Crystal record: CaY2Cu2Au (I4mm)

This crystal was derived from CaY2Au3 (P4/mmm) by replacing 66.7% of the Au by Pt in an ordered pattern, then replacing Pt by Cu.

Structure relaxed by r2SCAN in a DFT program. Relaxed separately: the hybrid HSE06, PBEsol and the machine-learned potential MACE-MPA-0.

Computing times, on virtual CPUs of a shared AMD EPYC server
Method | k-points | One run
r2SCAN | 6×6×6 | 2.3 min on 1 CPU
PBEsol | 6×6×6 | 57 s on 1 CPU
r2SCAN+D3(BJ)-ATM | 6×6×6 | 1.7 min on 4 CPUs
HSE06 | 6×6×6 | 76 s on 12 CPUs
MACE-MPA-0 | n/a | under 1 s on 1 CPU
One run is the wall time to compute the 12-atom cell from scratch, at fixed geometry with those k-points, plus any analysis of its bands, orbitals and charges, which differs between methods.

HSE06 tends to make a metal's bands too wide and its moments too large, so a GGA is often nearer to measurement. The density of states is a broadened average over interpolated bands, and can be 20% or more from the value at the Fermi level itself.

data_CaY2Cu2Au
_symmetry_space_group_name_H-M 'I4mm'
_symmetry_Int_Tables_number 107
_cell_length_a 4.989
_cell_length_b 4.989
_cell_length_c 21.256
_cell_angle_alpha 90
_cell_angle_beta 90
_cell_angle_gamma 90
loop_
_atom_site_label
_atom_site_fract_x
_atom_site_fract_y
_atom_site_fract_z
Ca1 0 0.5 0.0013
Y1 0 0.5 0.1656
Y2 0 0.5 0.3328
Au1 0 0 0.2514
Cu1 0 0 0.7447
Cu2 0 0 0.0917
Cu3 0 0 0.5953
Cu4 0 0 0.4076
Au2 0 0 0.9099

Formation energy (eV/atom): r2SCAN gives −0.412, HSE06 gives −0.408, PBEsol gives −0.382, MACE-MPA-0 gives −0.406
Volume per atom (Å³): r2SCAN gives 22.04, HSE06 gives 22.62, PBEsol gives 21.36, MACE-MPA-0 gives 22.63
Bulk modulus (GPa): PBEsol gives 67, MACE-MPA-0 gives 56
Density of states within 0.4 eV of E_F (states/eV per atom): r2SCAN gives 0.60, HSE06 gives 0.53, PBEsol gives 0.64
Shear modulus (GPa): PBEsol gives 32, MACE-MPA-0 gives 29
Debye temperature from elasticity (K): PBEsol gives 254, MACE-MPA-0 gives 245
Highest phonon at Γ (cm⁻¹): r2SCAN gives 200, PBEsol gives 201, MACE-MPA-0 gives 178

It has no band gap in r2SCAN. It has none in HSE06 either.

At 0 K, r2SCAN finds no imaginary vibration at the zone centre.